Relaxed structures: Sn5Ge3O8

The Ge and Sn atoms of Sn5Ge3O8 were arranged in different patterns on the sites that they share. All patterns used one cell of 16 atoms with 8 of these sites, and the atoms and the lattice relaxed.

Sn5Ge3O8 (P4mm), P4mm order with 50% unlike pairs, relaxed in r2SCAN+rVV10 (VASP):
{"group": "P4mm", "cell": {"a": 3.709, "c": 18.402}, "sites": [["Ge", "1b", 0.5, 0.5, 0.1866], ["Ge", "1b", 0.5, 0.5, 0.4321], ["Ge", "1b", 0.5, 0.5, 0.6773], ["O", "2c", 0, 0.5, 0.1341], ["O", "2c", 0, 0.5, 0.3795], ["O", "2c", 0, 0.5, 0.6247], ["O", "2c", 0, 0.5, 0.8714], ["Sn", "1a", 0, 0, 0.0693], ["Sn", "1a", 0, 0, 0.3145], ["Sn", "1a", 0, 0, 0.5597], ["Sn", "1a", 0, 0, 0.8063], ["Sn", "1b", 0.5, 0.5, 0.9349]]}

Sn5Ge3O8 (P4mm), P4mm order with 50% unlike pairs, relaxed in rev-vdW-DF2 (VASP):
{"group": "P4mm", "cell": {"a": 3.756, "c": 18.728}, "sites": [["Ge", "1b", 0.5, 0.5, 0.1861], ["Ge", "1b", 0.5, 0.5, 0.4317], ["Ge", "1b", 0.5, 0.5, 0.6771], ["O", "2c", 0, 0.5, 0.134], ["O", "2c", 0, 0.5, 0.3794], ["O", "2c", 0, 0.5, 0.6249], ["O", "2c", 0, 0.5, 0.8711], ["Sn", "1a", 0, 0, 0.0699], ["Sn", "1a", 0, 0, 0.3151], ["Sn", "1a", 0, 0, 0.5606], ["Sn", "1a", 0, 0, 0.8068], ["Sn", "1b", 0.5, 0.5, 0.9341]]}

Sn5Ge3O8 (P4mm), P4mm order with 33% unlike pairs, relaxed in r2SCAN+rVV10 (VASP):
{"group": "P4mm", "cell": {"a": 3.713, "c": 18.396}, "sites": [["Ge", "1a", 0, 0, 0.0718], ["Ge", "1b", 0.5, 0.5, 0.439], ["Ge", "1b", 0.5, 0.5, 0.9479], ["O", "2c", 0, 0.5, 0.1256], ["O", "2c", 0, 0.5, 0.3862], ["O", "2c", 0, 0.5, 0.6328], ["O", "2c", 0, 0.5, 0.8945], ["Sn", "1a", 0, 0, 0.3219], ["Sn", "1a", 0, 0, 0.5683], ["Sn", "1a", 0, 0, 0.8302], ["Sn", "1b", 0.5, 0.5, 0.1895], ["Sn", "1b", 0.5, 0.5, 0.6968]]}

Sn5Ge3O8 (P4mm), P4mm order with 33% unlike pairs, relaxed in rev-vdW-DF2 (VASP):
{"group": "P4mm", "cell": {"a": 3.76, "c": 18.741}, "sites": [["Ge", "1a", 0, 0, 0.072], ["Ge", "1b", 0.5, 0.5, 0.4389], ["Ge", "1b", 0.5, 0.5, 0.9477], ["O", "2c", 0, 0.5, 0.1252], ["O", "2c", 0, 0.5, 0.3865], ["O", "2c", 0, 0.5, 0.6325], ["O", "2c", 0, 0.5, 0.8948], ["Sn", "1a", 0, 0, 0.3229], ["Sn", "1a", 0, 0, 0.5687], ["Sn", "1a", 0, 0, 0.8311], ["Sn", "1b", 0.5, 0.5, 0.1885], ["Sn", "1b", 0.5, 0.5, 0.6957]]}

Sn5Ge3O8 (P4mm), P4mm order with 17% unlike pairs, relaxed in r2SCAN+rVV10 (VASP):
{"group": "P4mm", "cell": {"a": 3.713, "c": 18.41}, "sites": [["Ge", "1a", 0, 0, 0.3255], ["Ge", "1b", 0.5, 0.5, 0.2026], ["Ge", "1b", 0.5, 0.5, 0.4312], ["O", "2c", 0, 0.5, 0.1492], ["O", "2c", 0, 0.5, 0.3788], ["O", "2c", 0, 0.5, 0.6238], ["O", "2c", 0, 0.5, 0.8873], ["Sn", "1a", 0, 0, 0.0849], ["Sn", "1a", 0, 0, 0.5592], ["Sn", "1a", 0, 0, 0.823], ["Sn", "1b", 0.5, 0.5, 0.6876], ["Sn", "1b", 0.5, 0.5, 0.9512]]}

Sn5Ge3O8 (P4mm), P4mm order with 17% unlike pairs, relaxed in rev-vdW-DF2 (VASP):
{"group": "P4mm", "cell": {"a": 3.76, "c": 18.748}, "sites": [["Ge", "1a", 0, 0, 0.326], ["Ge", "1b", 0.5, 0.5, 0.2025], ["Ge", "1b", 0.5, 0.5, 0.4308], ["O", "2c", 0, 0.5, 0.1496], ["O", "2c", 0, 0.5, 0.3788], ["O", "2c", 0, 0.5, 0.6234], ["O", "2c", 0, 0.5, 0.8872], ["Sn", "1a", 0, 0, 0.086], ["Sn", "1a", 0, 0, 0.5595], ["Sn", "1a", 0, 0, 0.8236], ["Sn", "1b", 0.5, 0.5, 0.6866], ["Sn", "1b", 0.5, 0.5, 0.9504]]}
